CsAgPb2I6 (P4/mmm)

This crystal was modelled from CsRbPb2I6 (P4/mmm; itself made from CsPbI3 by substitution) by replacing Rb by Ag.

We optimised the atoms and lattice with plane-wave PBEsol in Quantum ESPRESSO, keeping the symmetry. We then ran the hybrid PBE0 (VASP) and mBJ (VASP) on the result. For comparison we relaxed it with the machine-learned potential PET-OMAD-S.

Computing times, on virtual CPUs of a shared server
Method | k-points | One run
PBEsol (Quantum ESPRESSO) | 4×4×2 | 2.3 min on 6 CPUs
mBJ (VASP) | 4×4×2 | not given
PBE0 (VASP) | 2×2×1 | not given
PET-OMAD-S | n/a | under 1 s on 1 CPU
One run is the wall time to compute the 10-atom cell from scratch, at fixed geometry with those k-points, plus any analysis of its bands, orbitals and charges, which differs between methods.

A machine-learned potential finds that this structure, once disturbed, distorts and gains at least 217 meV per atom. The PBE0 k-mesh misses a band edge, which was reached by a step of 0.15 eV along the PBEsol bands. Spin-orbit coupling is left out of the properties listed below, though the crystal holds I and Pb. The formation energy's elemental references include the I2 molecule.

Tetragonal, P4/mmm (No. 123), with a = 6.117 Å, c = 12.481 Å
Ag 1c (1/2, 1/2, 0)
I 1a (0, 0, 0), 4i (0, 1/2, 0.1887), 1b (0, 0, 1/2)
Cs 1d (1/2, 1/2, 1/2)
Pb 2g (0, 0, 0.2417)

Cs has 4 I at 4.33 Å; Pb has 6 I at 3.02 to 3.22 Å.

At 0 K, PET-OMAD-S finds it unstable, with imaginary vibration at the zone centre (down to 63i cm⁻¹).

Property | Method and value
Band gap (eV) | PBEsol gives 0.55, PBE0 gives 2.15, mBJ gives 2.10
Formation energy (eV/atom) | PBEsol gives −0.618, PET-OMAD-S gives −0.590
Volume per atom (Å³) | PBEsol gives 46.71, PET-OMAD-S gives 46.46
Harmonic-mean hole mass (m_e) | mBJ gives 0.80

In PBEsol the gap is indirect; the valence edge is mainly I p; the conduction edge is mainly Ag s.